Tetragonal WNb2Mo3 from first principles

This crystal was built from TiNb2Mo3 (P4/mmm) by replacing Ti by W.

How was it computed?
Structure relaxed by r2SCAN in our DFT code. Relaxed separately: PBEsol (our DFT code).

Computing times, on virtual CPUs of a shared Intel Xeon server
Method | k-points | One run
r2SCAN (our DFT code) | 12×12×4 | 64 s on 1 CPU
PBEsol (our DFT code) | 12×12×4 | 46 s on 1 CPU
OFR2 (VASP) | 12×12×4 | not given
r2SCAN+SOC (our DFT code) | 12×12×4 | 1.8 min on 1 CPU
HSE06 (our DFT code) | 10×10×3 | 38 s on 4 CPUs
HISS (our DFT code) | 10×10×3 | 47 s on 4 CPUs
One run is the wall time to compute the 6-atom cell from scratch, at fixed geometry with those k-points, plus any analysis of its bands, orbitals and charges, which differs between methods.

The plasma energy is the unscreened one, from the bands' slopes on the Fermi surface, which was sampled on a fine grid of its own, and not on the k-mesh. It is not the plasmon's energy, which is shifted by transitions between bands. Among metals that have been measured, Drude fits to optical data mostly come within 10% of such values for simple and noble metals. They are up to about 40% lower for transition metals and their compounds, and lower still for strongly correlated ones. The mean over directions is a root mean square. Spin-orbit coupling can matter with W: in tests on metals with 5d elements, it lowered the plasma energy by 5% typically and 17% at most. The resistivity is only the part that phonons cause in a perfect, ordered crystal, by the Boltzmann equation with harmonic phonons and no thermal expansion. In tests, half of 74 compounds measured 1.1 to 2 times r2SCAN's value, or 1.2 to 2.1 times PBEsol's, in part from their defects. A quarter measured more, carbides often several times as much, and a few about a third less than was computed. Spin-orbit coupling is left out, and can matter with W: in tests with Ta, W, Re, Ir and Pt, leaving it out put the resistivity 4 to 36% low. The mean over directions is the inverse of the mean conductivity, and is near a polycrystal's value.

Where are the atoms?
data_WNb2Mo3
_symmetry_space_group_name_H-M 'P4/mmm'
_symmetry_Int_Tables_number 123
_cell_length_a 3.196
_cell_length_b 3.196
_cell_length_c 9.619
_cell_angle_alpha 90
_cell_angle_beta 90
_cell_angle_gamma 90
loop_
_atom_site_label
_atom_site_fract_x
_atom_site_fract_y
_atom_site_fract_z
W1 0 0 0
Nb1 0 0 0.3323
Mo1 0.5 0.5 0.5
Mo2 0.5 0.5 0.1617

What does the calculation predict?
Property | Method and value
Formation energy (eV/atom) | r2SCAN gives −0.107, PBEsol gives −0.104
Volume per atom (Å³) | r2SCAN gives 16.38, PBEsol gives 16.03
Resistivity from phonons at 300 K (mean over directions), in μΩ cm | r2SCAN gives 4.9, PBEsol gives 4.6
Drude plasma energy (mean over directions), in eV | r2SCAN gives 7.31, PBEsol gives 7.54

It has no band gap in r2SCAN. It has none in HSE06 or HISS either.

What is known of its stability?
At 0 K, r2SCAN finds no imaginary vibration in a supercell of 192 atoms.